Relaxed structures: Bi2S3

A uniaxial stress strained a sheet of Bi2S3 along a shortest lattice vector. Positive strain is tensile. The atoms and the rest of the lattice relaxed, so that the only stress is the imposed one.

A sheet of Bi2S3, +1.5% uniaxial strain along a shortest lattice vector, relaxed in PBE (VASP):
5
Lattice="-2.0566 -3.4953 0 4.1131 0 0 0 0 19.7078" pbc="T T F"
S 0 -2.3 6.556
Bi 2.057 -1.145 7.982
S 0 0 9.854
Bi 0 -2.35 11.726
S 2.057 -1.195 13.151

A sheet of Bi2S3, +3% uniaxial strain along a shortest lattice vector, relaxed in PBE (VASP):
5
Lattice="-2.0869 -3.4813 0 4.1739 0 0 0 0 19.7078" pbc="T T F"
S 0 -2.265 6.576
Bi 2.087 -1.128 7.989
S 0 0 9.854
Bi 0 -2.354 11.719
S 2.087 -1.216 13.132

A sheet of Bi2S3, +6% uniaxial strain along a shortest lattice vector, relaxed in PBE (VASP):
5
Lattice="-2.1477 -3.4522 0 4.2955 0 0 0 0 19.7078" pbc="T T F"
S 0 -2.193 6.615
Bi 2.148 -1.088 8.002
S 0 0 9.854
Bi 0 -2.364 11.706
S 2.148 -1.259 13.092

A sheet of Bi2S3, +6% uniaxial strain along a shortest lattice vector, other dimensions held, relaxed in PBE (VASP):
5
Lattice="-2.1477 -3.5094 0 4.2955 0 0 0 0 19.7078" pbc="T T F"
S 0 -2.26 6.647
Bi 2.148 -1.124 8.015
S 0 0 9.854
Bi 0 -2.386 11.693
S 2.148 -1.249 13.06
